Orthorhombic HfGeO4 from first principles

HfGeO4 was built from SnGeO4 (Pnc2; itself made from SnO2 by substitution) by replacing Sn by Hf.

How was it computed?
PBE: plane-wave DFT (VASP), gave the structure
HSE03: hybrid DFT (VASP), at the PBE geometry
LAK: meta-GGA DFT (VASP), at the PBE geometry

Computing times, on virtual CPUs of a shared server
Method | k-points | One run
PBE (VASP) | 5×5×4 | 2.5 min on 1 CPU
LAK (VASP) | 5×5×4 | 10 min on 1 CPU
HSE03 (VASP) | 3×3×3 | 7.2 min on 4 CPUs
One run is the wall time to compute the 12-atom cell from scratch, at fixed geometry with those k-points, plus any analysis of its bands, orbitals and charges, which differs between methods.

A machine-learned potential finds that this structure, once disturbed, distorts and gains at least 24 meV per atom.

Where are the atoms?
The crystal is orthorhombic (Pnc2). Its primitive cell in extended XYZ format, in Å:
12
Lattice="4.968 0 0 0 4.7981 0 0 0 5.4788" pbc="T T T"
O 3.337 1.196 3.286
O 4.017 3.841 4.876
O 0.951 0.957 4.876
O 1.631 3.602 3.286
O 0.951 1.442 2.136
O 1.631 3.595 0.546
O 3.337 1.203 0.546
O 4.017 3.356 2.136
Ge 2.484 0 4.496
Ge 2.484 2.399 1.756
Hf 0 2.399 3.836
Hf 0 0 1.096

What is known of its stability?
At 0 K, PBE finds it unstable against strain. LDA in the program GPAW and the machine-learned potential MACE-MPA-0 relax the crystal into a higher symmetry, or very nearly so.

What does the calculation predict?
Property | Method and value
Band gap (eV) | PBE gives 3.04, HSE03 gives 4.47, LAK gives 3.90
Formation energy (eV/atom) | PBE gives −2.531
Volume per atom (Å³) | PBE gives 10.88
Mean static permittivity | PBE gives 23.2
Harmonic-mean electron mass (m_e) | PBE gives 0.505, LAK gives 0.535

In PBE the gap is direct; the valence edge is mainly O p; the conduction edge is mainly Ge s, O p and O s.

What has been measured?
A sample of this composition has been made, with a cell that fits I41/a (quoted by Shwetha et al., 2014).